Relaxed structures: HfN

In HfN, every Hf atom was replaced by V, Zr, Nb or In. Each began in the structure of HfN, and the atoms and the lattice relaxed within its symmetry.

InN (Fm-3m), held on the lattice of HfN, relaxed in PBEsol (VASP):
{"group": "Fm-3m", "cell": {"a": 4.49}, "sites": [["In", "4a", 0, 0, 0], ["N", "4b", 0, 0, 0.5]]}
